Relaxed structures: Be2STe

In Be2STe, one S atom in 8 was replaced by N, Cl or As. All runs used one cell of 32 atoms, in which the atoms and the lattice relaxed.

Be2STe (I-42d), relaxed in SG4 (VASP):
{"group": "I-42d", "cell": {"a": 5.213, "c": 10.366}, "sites": [["Be", "8d", 0.2014, 0.25, 0.625], ["S", "4b", 0, 0, 0.5], ["Te", "4a", 0, 0, 0]]}

N substituting for S in Be2STe (I-42d), 1 in 8, relaxed in r2SCAN (VASP):
{"group": "I-4", "cell": {"a": 7.404, "c": 20.584}, "sites": [["Be", "8g", 0.0153, 0.6804, 0.7988], ["Be", "8g", 0.0247, 0.2276, 0.5628], ["Be", "8g", 0.0257, 0.7274, 0.3129], ["Be", "8g", 0.0272, 0.2217, 0.0659], ["N", "2d", 0, 0.5, 0.75], ["S", "2a", 0, 0, 0], ["S", "2b", 0, 0, 0.5], ["S", "2c", 0, 0.5, 0.25], ["S", "8g", 0.2425, 0.7435, 0.8715], ["Te", "4e", 0, 0, 0.2494], ["Te", "4f", 0, 0.5, 0.003], ["Te", "8g", 0.2447, 0.2527, 0.8724]]}

N substituting for S in Be2STe (I-42d), 1 in 8, relaxed in PBEsol (VASP):
{"group": "I-4", "cell": {"a": 7.341, "c": 20.411}, "sites": [["Be", "8g", 0.017, 0.6814, 0.7992], ["Be", "8g", 0.0249, 0.2275, 0.5627], ["Be", "8g", 0.0259, 0.7274, 0.3128], ["Be", "8g", 0.0278, 0.2209, 0.066], ["N", "2d", 0, 0.5, 0.75], ["S", "2a", 0, 0, 0], ["S", "2b", 0, 0, 0.5], ["S", "2c", 0, 0.5, 0.25], ["S", "8g", 0.2412, 0.7431, 0.8713], ["Te", "4e", 0, 0, 0.2489], ["Te", "4f", 0, 0.5, 0.0033], ["Te", "8g", 0.2445, 0.2525, 0.8725]]}

Cl substituting for S in Be2STe (I-42d), 1 in 8, relaxed in r2SCAN (VASP):
{"group": "I-4", "cell": {"a": 7.474, "c": 21.104}, "sites": [["Be", "8g", 0.0217, 0.227, 0.0615], ["Be", "8g", 0.0233, 0.7248, 0.3125], ["Be", "8g", 0.0242, 0.2246, 0.5625], ["Be", "8g", 0.025, 0.7523, 0.8203], ["Cl", "2d", 0, 0.5, 0.75], ["S", "2a", 0, 0, 0], ["S", "2b", 0, 0, 0.5], ["S", "2c", 0, 0.5, 0.25], ["S", "8g", 0.2461, 0.7472, 0.3761], ["Te", "4e", 0, 0, 0.2507], ["Te", "4f", 0, 0.5, 0.5013], ["Te", "8g", 0.2475, 0.2497, 0.3758]]}

Cl substituting for S in Be2STe (I-42d), 1 in 8, relaxed in PBEsol (VASP):
{"group": "I-4", "cell": {"a": 7.413, "c": 20.894}, "sites": [["Be", "8g", 0.0226, 0.2262, 0.0616], ["Be", "8g", 0.0239, 0.7243, 0.3125], ["Be", "8g", 0.0247, 0.224, 0.5625], ["Be", "8g", 0.0251, 0.7482, 0.8193], ["Cl", "2d", 0, 0.5, 0.75], ["S", "2a", 0, 0, 0], ["S", "2b", 0, 0, 0.5], ["S", "2c", 0, 0.5, 0.25], ["S", "8g", 0.2463, 0.7477, 0.376], ["Te", "4e", 0, 0, 0.2509], ["Te", "4f", 0, 0.5, 0.5012], ["Te", "8g", 0.2474, 0.2498, 0.3758]]}

Cl substituting for S in Be2STe (I-42d), 1 in 8, relaxed in SG4 (VASP):
{"group": "I-4", "cell": {"a": 7.39, "c": 20.8}, "sites": [["Be", "8g", 0.0232, 0.2254, 0.0617], ["Be", "8g", 0.0243, 0.7239, 0.3126], ["Be", "8g", 0.0251, 0.2235, 0.5625], ["Be", "8g", 0.0253, 0.7473, 0.8191], ["Cl", "2d", 0, 0.5, 0.75], ["S", "2a", 0, 0, 0], ["S", "2b", 0, 0, 0.5], ["S", "2c", 0, 0.5, 0.25], ["S", "8g", 0.2463, 0.7479, 0.376], ["Te", "4e", 0, 0, 0.2511], ["Te", "4f", 0, 0.5, 0.5011], ["Te", "8g", 0.2473, 0.2498, 0.3758]]}

As substituting for S in Be2STe (I-42d), 1 in 8, spin-polarized, relaxed in r2SCAN (VASP):
{"group": "I-4", "cell": {"a": 7.432, "c": 21.333}, "sites": [["As", "2d", 0, 0.5, 0.75], ["Be", "8g", 0.0228, 0.2298, 0.0607], ["Be", "8g", 0.023, 0.726, 0.3123], ["Be", "8g", 0.0232, 0.2251, 0.5626], ["Be", "8g", 0.0255, 0.7304, 0.8177], ["S", "2a", 0, 0, 0], ["S", "2b", 0, 0, 0.5], ["S", "2c", 0, 0.5, 0.25], ["S", "8g", 0.2461, 0.7471, 0.3767], ["Te", "4e", 0, 0, 0.2499], ["Te", "4f", 0, 0.5, 0.5021], ["Te", "8g", 0.2475, 0.7476, 0.1239]]}

As substituting for S in Be2STe (I-42d), 1 in 8, spin-polarized, relaxed in PBEsol (VASP):
{"group": "I-4", "cell": {"a": 7.371, "c": 21.157}, "sites": [["As", "2d", 0, 0.5, 0.75], ["Be", "8g", 0.0232, 0.2297, 0.0606], ["Be", "8g", 0.0237, 0.7255, 0.3122], ["Be", "8g", 0.0237, 0.2243, 0.5628], ["Be", "8g", 0.026, 0.731, 0.8178], ["S", "2a", 0, 0, 0], ["S", "2b", 0, 0, 0.5], ["S", "2c", 0, 0.5, 0.25], ["S", "8g", 0.2457, 0.7468, 0.3767], ["Te", "4e", 0, 0, 0.2498], ["Te", "4f", 0, 0.5, 0.5024], ["Te", "8g", 0.2473, 0.2526, 0.376]]}
